Relaxed structures: Ga2AlN3

In Ga2AlN3, one Ga atom in 8 (site 2 of 2) was replaced by Si or Hg. All runs used one cell of 24 atoms, in which the atoms and the lattice relaxed.

Si substituting for Ga (site 2 of 2) in Ga2AlN3 (P3m1), 1 in 8, relaxed in PBE (VASP):
{"group": "P3m1", "cell": {"a": 6.358, "c": 7.763}, "sites": [["Al", "1b", "1/3", "2/3", 0.0027], ["Al", "3d", 0.3355, 0.1678, 0.997], ["Ga", "1c", "2/3", "1/3", 0.3272], ["Ga", "3d", 0, 0.5, 0.6718], ["Ga", "3d", 0.1645, 0.3289, 0.3313], ["N", "1a", 0, 0, 0.9007], ["N", "1b", "1/3", "2/3", 0.2515], ["N", "1c", "2/3", "1/3", 0.5818], ["N", "3d", 0.0004, 0.5002, 0.9258], ["N", "3d", 0.1533, 0.3066, 0.5899], ["N", "3d", 0.3308, 0.1654, 0.2402], ["Si", "1a", 0, 0, 0.6678]]}

Hg substituting for Ga (site 2 of 2) in Ga2AlN3 (P3m1), 1 in 8, spin-polarized, relaxed in PBE (VASP):
{"group": "P3m1", "cell": {"a": 6.414, "c": 7.938}, "sites": [["Al", "1b", "1/3", "2/3", 0.9936], ["Al", "3d", 0.3365, 0.1682, 0.0055], ["Ga", "1c", "2/3", "1/3", 0.3363], ["Ga", "3d", 0.1686, 0.3371, 0.3236], ["Ga", "3d", 0.5012, 0.0023, 0.67], ["Hg", "1a", 0, 0, 0.6847], ["N", "1a", 0, 0, 0.961], ["N", "1b", "1/3", "2/3", 0.2309], ["N", "1c", "2/3", "1/3", 0.5853], ["N", "3d", 0.183, 0.366, 0.5686], ["N", "3d", 0.3383, 0.1692, 0.2465], ["N", "3d", 0.5006, 0.0012, 0.9218]]}
